Relaxed structures: In4ClI3

In In4ClI3, one In atom in 16 (next to 1 Cl and 5 I) was replaced by Zn, Pd or Cd. All runs used one cell of 32 atoms, in which the atoms and the lattice relaxed.

In4ClI3 (Cmmm), relaxed in HSE06:
{"group": "Cmmm", "cell": {"a": 9.733, "b": 13.8, "c": 4.893}, "sites": [["Cl", "2d", 0, 0, 0.5], ["I", "2c", 0, 0.5, 0.5], ["I", "4e", 0.25, 0.25, 0], ["In", "4g", 0.2359, 0, 0], ["In", "4j", 0, 0.2353, 0.5]]}

Zn substituting for In (next to 1 Cl and 5 I) in In4ClI3 (Cmmm), 1 in 16, spin-polarized, relaxed in PBEsol (doubtful):
{"group": "Fmm2", "cell": {"a": 9.473, "b": 18.163, "c": 26.937}, "sites": [["Cl", "4a", 0, 0, 0.2641], ["Cl", "4a", 0, 0, 0.7536], ["Cl", "8c", 0, 0.2476, 0.5164], ["I", "4a", 0, 0, 0.5075], ["I", "4a", 0, 0, 0.9949], ["I", "8c", 0, 0.2498, 0.7597], ["I", "16e", 0.219, 0.117, 0.119], ["I", "16e", 0.2495, 0.126, 0.8689], ["In", "4a", 0, 0, 0.374], ["In", "4a", 0, 0, 0.6319], ["In", "4a", 0, 0, 0.8654], ["In", "8c", 0, 0.2359, 0.6251], ["In", "8c", 0, 0.2497, 0.3844], ["In", "16e", 0.2436, 0.1132, 0.2475], ["In", "16e", 0.2486, 0.1384, 0.4985], ["Zn", "4a", 0, 0, 0.1014]]}

Pd substituting for In (next to 1 Cl and 5 I) in In4ClI3 (Cmmm), 1 in 16, spin-polarized, relaxed in HSE06 (doubtful: the cells may differ in a second way, such as a distortion that only some of them made, so their differences needn't come from the stated change):
{"group": "Fmm2", "cell": {"a": 9.76, "b": 18.933, "c": 28.244}, "sites": [["Cl", "4a", 0, 0, 0.2711], ["Cl", "4a", 0, 0, 0.7512], ["Cl", "8c", 0, 0.2381, 0.0178], ["I", "4a", 0, 0, 0.5116], ["I", "4a", 0, 0, 0.988], ["I", "8c", 0, 0.2498, 0.7586], ["I", "16e", 0.2023, 0.1059, 0.1192], ["I", "16e", 0.2491, 0.1257, 0.8688], ["In", "4a", 0, 0, 0.3748], ["In", "4a", 0, 0, 0.6301], ["In", "4a", 0, 0, 0.861], ["In", "8c", 0, 0.2477, 0.1179], ["In", "8c", 0, 0.2494, 0.3767], ["In", "16e", 0.2401, 0.1302, 0.0003], ["In", "16e", 0.2424, 0.1136, 0.2501], ["Pd", "4a", 0, 0, 0.1165]]}

Pd substituting for In (next to 1 Cl and 5 I) in In4ClI3 (Cmmm), 1 in 16, spin-polarized, relaxed in PBEsol:
{"group": "Fmm2", "cell": {"a": 9.555, "b": 17.421, "c": 27.02}, "sites": [["Cl", "4a", 0, 0, 0.2666], ["Cl", "4a", 0, 0, 0.7454], ["Cl", "8c", 0, 0.2437, 0.5243], ["I", "4a", 0, 0, 0.5063], ["I", "4a", 0, 0, 0.9871], ["I", "8c", 0, 0.2492, 0.7634], ["I", "16e", 0.1993, 0.1114, 0.1169], ["I", "16e", 0.2499, 0.128, 0.3664], ["In", "4a", 0, 0, 0.3752], ["In", "4a", 0, 0, 0.6312], ["In", "4a", 0, 0, 0.8595], ["In", "8c", 0, 0.2291, 0.628], ["In", "8c", 0, 0.25, 0.8933], ["In", "16e", 0.2405, 0.1137, 0.2455], ["In", "16e", 0.2443, 0.139, 0.9969], ["Pd", "4a", 0, 0, 0.1081]]}

Cd substituting for In (next to 1 Cl and 5 I) in In4ClI3 (Cmmm), 1 in 16, spin-polarized, relaxed in HSE06 (doubtful: the cells may differ in a second way, such as a distortion that only some of them made, so their differences needn't come from the stated change):
{"group": "Fmm2", "cell": {"a": 9.722, "b": 19.299, "c": 28.133}, "sites": [["Cd", "4a", 0, 0, 0.1382], ["Cl", "4a", 0, 0, 0.2359], ["Cl", "4a", 0, 0, 0.7342], ["Cl", "8c", 0, 0.243, 0.9858], ["I", "4a", 0, 0, 0.4929], ["I", "4a", 0, 0, 0.9933], ["I", "8c", 0, 0.2487, 0.7408], ["I", "16e", 0.2368, 0.122, 0.1321], ["I", "16e", 0.2499, 0.1241, 0.883], ["In", "4a", 0, 0, 0.376], ["In", "4a", 0, 0, 0.6297], ["In", "4a", 0, 0, 0.8751], ["In", "8c", 0, 0.2461, 0.6237], ["In", "8c", 0, 0.2492, 0.8816], ["In", "16e", 0.2448, 0.1341, 0.0007], ["In", "16e", 0.2491, 0.1153, 0.7496]]}

Cd substituting for In (next to 1 Cl and 5 I) in In4ClI3 (Cmmm), 1 in 16, spin-polarized, relaxed in PBEsol (doubtful):
{"group": "Fmm2", "cell": {"a": 9.493, "b": 18.475, "c": 26.734}, "sites": [["Cd", "4a", 0, 0, 0.1376], ["Cl", "4a", 0, 0, 0.2459], ["Cl", "4a", 0, 0, 0.7416], ["Cl", "8c", 0, 0.2469, 0.9969], ["I", "4a", 0, 0, 0.4962], ["I", "4a", 0, 0, 0.9964], ["I", "8c", 0, 0.2494, 0.747], ["I", "16e", 0.2305, 0.1217, 0.1269], ["I", "16e", 0.2497, 0.1247, 0.3774], ["In", "4a", 0, 0, 0.368], ["In", "4a", 0, 0, 0.6286], ["In", "4a", 0, 0, 0.8698], ["In", "8c", 0, 0.24, 0.6194], ["In", "8c", 0, 0.2497, 0.8821], ["In", "16e", 0.2477, 0.1346, 0.0012], ["In", "16e", 0.2496, 0.1145, 0.7508]]}

Cd substituting for In (next to 1 Cl and 5 I) in In4ClI3 (Cmmm), 1 in 16, spin-polarized, relaxed in r2SCAN (doubtful: the cells may differ in a second way, such as a distortion that only some of them made, so their differences needn't come from the stated change):
{"group": "Fmm2", "cell": {"a": 9.588, "b": 18.843, "c": 28.164}, "sites": [["Cd", "4a", 0, 0, 0.1345], ["Cl", "4a", 0, 0, 0.232], ["Cl", "4a", 0, 0, 0.7282], ["Cl", "8c", 0, 0.2469, 0.9782], ["I", "4a", 0, 0, 0.4891], ["I", "4a", 0, 0, 0.9915], ["I", "8c", 0, 0.248, 0.7371], ["I", "16e", 0.2375, 0.1218, 0.1377], ["I", "16e", 0.2497, 0.1242, 0.3894], ["In", "4a", 0, 0, 0.3725], ["In", "4a", 0, 0, 0.6252], ["In", "4a", 0, 0, 0.8744], ["In", "8c", 0, 0.2455, 0.622], ["In", "8c", 0, 0.2496, 0.8763], ["In", "16e", 0.2475, 0.1382, 0.0025], ["In", "16e", 0.2486, 0.1119, 0.7517]]}
